Relaxed structures: CdHg2Te3

In CdHg2Te3, every Hg atom was replaced by Mg or Zn. Each began in the structure of CdHg2Te3, and the atoms and the lattice relaxed within its symmetry.

CdHg2Te3 (Cmc21), relaxed in vdW-DF3-opt1 (Quantum ESPRESSO):
{"group": "Cmc2_1", "cell": {"a": 13.861, "b": 8.004, "c": 7.608}, "sites": [["Cd", "4a", 0, 0.1662, 0.5], ["Hg", "8b", 0.1666, 0.3327, 0.0008], ["Te", "4a", 0, 0.1654, 0.8722], ["Te", "8b", 0.166, 0.3331, 0.3746]]}

CdHg2Te3 (Cmc21), relaxed in optB86b-vdW+U (VASP):
{"group": "Cmc2_1", "cell": {"a": 13.911, "b": 8.034, "c": 7.64}, "sites": [["Cd", "4a", 0, 0.1661, 0.9999], ["Hg", "8b", 0.1667, 0.3326, 0.4992], ["Te", "4a", 0, 0.1655, 0.6278], ["Te", "8b", 0.166, 0.3333, 0.1255]]}

CdHg2Te3 (Cmc21), relaxed in r2SCAN+D3(BJ)-ATM (our DFT code):
{"group": "Cmc2_1", "cell": {"a": 13.836, "b": 7.989, "c": 7.583}, "sites": [["Cd", "4a", 0, 0.1664, 0.5002], ["Hg", "8b", 0.1669, 0.3329, 0.0003], ["Te", "4a", 0, 0.166, 0.8734], ["Te", "8b", 0.1663, 0.3334, 0.3744]]}

CdHg2Te3 (Cmc21), relaxed in SOGGA11-X (VASP):
{"group": "Cmc2_1", "cell": {"a": 14.018, "b": 8.095, "c": 7.656}, "sites": [["Cd", "4a", 0, 0.166, 0.0005], ["Hg", "8b", 0.1666, 0.333, 0.4996], ["Te", "4a", 0, 0.1658, 0.6271], ["Te", "8b", 0.1662, 0.333, 0.1251]]}

CdHg2Te3 (Cmc21), relaxed in LDA (SIESTA):
{"group": "Cmc2_1", "cell": {"a": 13.697, "b": 7.904, "c": 7.456}, "sites": [["Cd", "4a", 0, 0.1658, 0.4995], ["Hg", "8b", 0.1664, 0.333, 0.9993], ["Te", "4a", 0, 0.166, 0.8741], ["Te", "8b", 0.1663, 0.3329, 0.3754]]}

Mg2CdTe3 (Cmc21), relaxed in r2SCAN (our DFT code):
{"group": "Cmc2_1", "cell": {"a": 13.776, "b": 7.953, "c": 7.511}, "sites": [["Cd", "4a", 0, 0.1679, 0.5001], ["Mg", "8b", 0.1674, 0.3338, 0.9994], ["Te", "4a", 0, 0.1705, 0.8791], ["Te", "8b", 0.1687, 0.3355, 0.3725]]}

Mg2CdTe3 (Cmc21), relaxed in PBEsol (our DFT code):
{"group": "Cmc2_1", "cell": {"a": 13.694, "b": 7.904, "c": 7.459}, "sites": [["Cd", "4a", 0, 0.1674, 0.5003], ["Mg", "8b", 0.1671, 0.3335, 0.9991], ["Te", "4a", 0, 0.1687, 0.8776], ["Te", "8b", 0.1677, 0.3345, 0.3734]]}

Mg2CdTe3 (Cmc21), relaxed in vdW-DF3-opt1 (Quantum ESPRESSO):
{"group": "Cmc2_1", "cell": {"a": 13.706, "b": 7.912, "c": 7.492}, "sites": [["Cd", "4a", 0, 0.168, 0.5007], ["Mg", "8b", 0.1674, 0.3337, 0.9996], ["Te", "4a", 0, 0.1703, 0.8788], ["Te", "8b", 0.1686, 0.3355, 0.3721]]}

Mg2CdTe3 (Cmc21), relaxed in optB86b-vdW+U (VASP):
{"group": "Cmc2_1", "cell": {"a": 13.757, "b": 7.941, "c": 7.518}, "sites": [["Cd", "4a", 0, 0.1679, 0.5005], ["Mg", "8b", 0.1674, 0.3338, 0.9997], ["Te", "4a", 0, 0.1708, 0.8791], ["Te", "8b", 0.1688, 0.3357, 0.372]]}

Mg2CdTe3 (Cmc21), relaxed in r2SCAN+D3(BJ)-ATM (our DFT code):
{"group": "Cmc2_1", "cell": {"a": 13.705, "b": 7.912, "c": 7.478}, "sites": [["Cd", "4a", 0, 0.168, 0.5003], ["Mg", "8b", 0.1674, 0.3338, 0.9995], ["Te", "4a", 0, 0.1706, 0.8792], ["Te", "8b", 0.1687, 0.3356, 0.3723]]}

Mg2CdTe3 (Cmc21), relaxed in SOGGA11-X (VASP):
{"group": "Cmc2_1", "cell": {"a": 13.824, "b": 7.981, "c": 7.549}, "sites": [["Cd", "4a", 0, 0.1681, 0.0002], ["Mg", "8b", 0.1674, 0.3338, 0.5002], ["Te", "4a", 0, 0.1714, 0.6208], ["Te", "8b", 0.1691, 0.336, 0.1278]]}

Mg2CdTe3 (Cmc21), relaxed in HSE06 (VASP):
{"group": "Cmc2_1", "cell": {"a": 13.77, "b": 7.951, "c": 7.502}, "sites": [["Cd", "4a", 0, 0.168, 0], ["Mg", "8b", 0.1674, 0.3339, 0.5007], ["Te", "4a", 0, 0.1709, 0.6205], ["Te", "8b", 0.1689, 0.3357, 0.1276]]}

Zn2CdTe3 (Cmc21), relaxed in vdW-DF3-opt1 (Quantum ESPRESSO):
{"group": "Cmc2_1", "cell": {"a": 13.176, "b": 7.611, "c": 7.226}, "sites": [["Cd", "4a", 0, 0.1717, 0.9997], ["Te", "4a", 0, 0.1841, 0.6097], ["Te", "8b", 0.1754, 0.3415, 0.134], ["Zn", "8b", 0.1693, 0.3364, 0.4999]]}

Zn2CdTe3 (Cmc21), relaxed in optB86b-vdW+U (VASP):
{"group": "Cmc2_1", "cell": {"a": 13.188, "b": 7.62, "c": 7.235}, "sites": [["Cd", "4a", 0, 0.1727, 0.9995], ["Te", "4a", 0, 0.1852, 0.608], ["Te", "8b", 0.1763, 0.3427, 0.1348], ["Zn", "8b", 0.1695, 0.3363, 0.5]]}

Zn2CdTe3 (Cmc21), relaxed in r2SCAN+D3(BJ)-ATM (our DFT code):
{"group": "Cmc2_1", "cell": {"a": 13.184, "b": 7.615, "c": 7.22}, "sites": [["Cd", "4a", 0, 0.1718, 0.5], ["Te", "4a", 0, 0.1843, 0.8906], ["Te", "8b", 0.1756, 0.3417, 0.3662], ["Zn", "8b", 0.1693, 0.3364, 0]]}

Zn2CdTe3 (Cmc21), relaxed in SOGGA11-X (VASP):
{"group": "Cmc2_1", "cell": {"a": 13.357, "b": 7.716, "c": 7.315}, "sites": [["Cd", "4a", 0, 0.171, 0.9999], ["Te", "4a", 0, 0.1836, 0.6105], ["Te", "8b", 0.175, 0.3408, 0.1331], ["Zn", "8b", 0.1692, 0.3367, 0.5003]]}

Zn2CdTe3 (Cmc21), relaxed in LDA (SIESTA):
{"group": "Cmc2_1", "cell": {"a": 13.083, "b": 7.559, "c": 7.157}, "sites": [["Cd", "4a", 0, 0.172, 0.5012], ["Te", "4a", 0, 0.1813, 0.8899], ["Te", "8b", 0.1743, 0.3409, 0.3668], ["Zn", "8b", 0.1691, 0.3357, 0.9991]]}
